Relaxed structures: PbCdSeTe

Films of PbCdSeTe with (11-20) faces were cut to different thicknesses. Each has the bulk's composition, and bare surfaces. Indices refer to the conventional cell of the ordered crystal (R3m). The in-plane lattice was held at the bulk's, and all atoms relaxed.

The (11-20) surface of PbCdSeTe (R3m), 4.3 Å film, relaxed in PBEsol (GPAW):
8
Lattice="7.3632 -0.0018 0 -2.4777 6.9736 0 0 0 15.1355" pbc="T T F"
Te 1.399 1.325 6.23
Pb 6.007 3.631 6.598
Se 3.682 5.482 6.571
Cd 3.603 0.018 7.511
Cd 2.365 3.505 7.624
Pb 7.245 0.145 8.538
Se 4.921 1.995 8.564
Te 0.16 4.812 8.905

The (11-20) surface of PbCdSeTe (R3m), 6.4 Å film, relaxed in PBEsol (GPAW):
12
Lattice="7.3632 -0.0018 0 -2.4777 6.9736 0 0 0 17.271" pbc="T T F"
Te 2.244 1.799 6.038
Pb 4.834 3.365 6.174
Se 3.768 5.929 6.377
Cd 1.378 6.731 7.027
Pb 0.118 0.083 8.636
Se 5.146 1.944 8.636
Cd 1.995 2.792 8.636
Te 0.049 4.851 8.636
Cd 1.378 6.731 10.244
Se 3.768 5.929 10.894
Pb 4.834 3.365 11.097
Te 2.244 1.799 11.233

The (11-20) surface of PbCdSeTe (R3m), 8.5 Å film, relaxed in PBEsol (GPAW):
16
Lattice="7.3632 -0.0018 0 -2.4777 6.9736 0 0 0 19.4065" pbc="T T F"
Te 1.428 1.327 5.994
Se 3.484 5.318 6.365
Pb 5.994 3.722 6.462
Cd 3.777 0.07 7.011
Cd 2.346 3.328 7.685
Pb 7.25 0.013 8.306
Se 4.898 2.048 8.389
Te 0.206 5.085 8.682
Te 1.445 1.598 10.725
Se 3.659 5.534 11.018
Pb 6.011 3.5 11.1
Cd 1.107 6.815 11.721
Cd 2.538 3.556 12.396
Pb 7.233 0.236 12.944
Se 4.723 1.831 13.041
Te 0.189 4.814 13.413
